Relaxed structures: Zn4SSe3

Films of Zn4SSe3 with (11-20) faces were cut to different thicknesses. Each has the bulk's composition, and bare surfaces. Indices refer to the conventional cell of the ordered crystal (R3m). On the cubic axes of the simpler crystal in which S and Se aren't told apart, (11-20) is of the type {110}. The in-plane lattice was held at the bulk's, and all atoms relaxed.

The (11-20) surface of Zn4SSe3 (R3m), 3.9 Å film, relaxed in PBEsol:
16
Lattice="13.0551 -0.0001 0 -1.1857 6.7106 0 0 0 14.9689" pbc="T T F"
Se 10.203 3.072 6.272
Se 6.613 4.805 6.26
Se 3.031 6.531 6.269
S 0.689 1.448 6.488
Zn 2.834 1.525 7.21
Zn 12.409 3.139 7.182
Zn 8.828 4.814 7.16
Zn 5.245 6.543 7.172
Zn 9.421 1.459 7.809
Zn 5.838 3.187 7.797
Zn 2.241 4.88 7.759
Zn 11.816 6.494 7.787
S 0.096 4.803 8.48
Se 7.206 1.449 8.709
Se 3.624 3.176 8.7
Se 9.611 6.427 8.696

The (11-20) surface of Zn4SSe3 (R3m), 5.9 Å film, relaxed in PBEsol:
24
Lattice="13.0551 -0.0001 0 -1.1857 6.7106 0 0 0 16.9378" pbc="T T F"
Se 10.163 2.946 6.32
Se 6.532 4.617 6.306
Se 2.916 6.293 6.318
S 0.607 1.324 6.489
Zn 2.811 1.474 6.914
Zn 8.824 4.82 6.887
Zn 5.212 6.501 6.895
Zn 12.438 3.162 6.973
Zn 0.155 0.171 8.469
Se 7.202 1.418 8.469
Zn 9.627 1.896 8.469
Se 3.614 3.115 8.469
Zn 6.033 3.583 8.469
S 0.067 4.775 8.469
Zn 2.376 5.24 8.469
Se 9.605 6.442 8.469
Zn 2.811 1.474 10.024
Zn 12.438 3.162 9.965
Zn 5.212 6.501 10.043
Zn 8.824 4.82 10.051
S 0.607 1.324 10.449
Se 10.163 2.946 10.618
Se 6.532 4.617 10.632
Se 2.916 6.293 10.62

The (11-20) surface of Zn4SSe3 (R3m), 7.9 Å film, relaxed in PBEsol:
32
Lattice="13.0551 -0.0001 0 -1.1857 6.7106 0 0 0 18.9068" pbc="T T F"
Se 10.177 2.958 6.265
Se 6.541 4.622 6.258
Se 2.912 6.3 6.257
S 0.6 1.319 6.518
Zn 2.796 1.423 7.011
Zn 8.809 4.768 6.972
Zn 5.181 6.444 6.962
Zn 12.404 3.12 7.089
Zn 9.574 1.796 8.292
Zn 5.986 3.493 8.317
Zn 2.341 5.159 8.311
Zn 0.127 0.099 8.402
Se 7.172 1.361 8.51
Se 3.581 3.063 8.545
S 0.051 4.729 8.54
Se 9.582 6.385 8.544
S 0.644 1.374 10.367
Se 10.175 3.03 10.363
Se 6.579 4.717 10.397
Se 2.989 6.419 10.362
Zn -0.466 3.454 10.505
Zn 6.579 0.138 10.59
Zn 2.934 1.804 10.596
Zn 8.981 5.151 10.615
Zn 11.812 6.475 11.818
Zn 9.402 1.413 11.935
Zn 5.774 3.089 11.945
Zn 2.203 4.779 11.895
S 0.007 4.674 12.389
Se 7.134 1.267 12.649
Se 3.504 2.945 12.65
Se 9.584 6.313 12.642

The (11-20) surface of Zn4SSe3 (R3m), 9.8 Å film, relaxed in PBEsol:
40
Lattice="13.0551 -0.0001 0 -1.1857 6.7106 0 0 0 20.8757" pbc="T T F"
Se 10.169 2.921 6.296
Se 6.522 4.582 6.266
Se 2.889 6.25 6.283
S 0.574 1.287 6.556
Zn 8.797 4.748 6.928
Zn 5.171 6.419 6.925
Zn 2.778 1.392 6.972
Zn 12.397 3.105 7.098
Se 7.171 1.353 8.447
Zn 9.579 1.792 8.358
Zn 5.98 3.481 8.357
Zn 2.335 5.15 8.377
Zn 0.125 0.1 8.479
Se 3.577 3.052 8.471
S 0.045 4.724 8.544
Se 9.584 6.379 8.471
Zn 6.549 0.096 10.438
S 0.627 1.339 10.438
Zn 2.924 1.77 10.438
Se 10.172 2.987 10.438
Zn -0.463 3.44 10.438
Se 6.553 4.672 10.438
Zn 8.953 5.106 10.438
Se 2.953 6.363 10.438
S 0.045 4.724 12.332
Zn 0.125 0.1 12.396
Se 7.171 1.353 12.428
Se 3.577 3.052 12.405
Se 9.584 6.379 12.405
Zn 9.579 1.792 12.518
Zn 5.98 3.481 12.519
Zn 2.335 5.15 12.499
Zn 12.397 3.105 13.778
Zn 2.778 1.392 13.903
Zn 8.797 4.748 13.948
Zn 5.171 6.419 13.95
S 0.574 1.287 14.32
Se 10.169 2.921 14.58
Se 6.522 4.582 14.61
Se 2.889 6.25 14.593
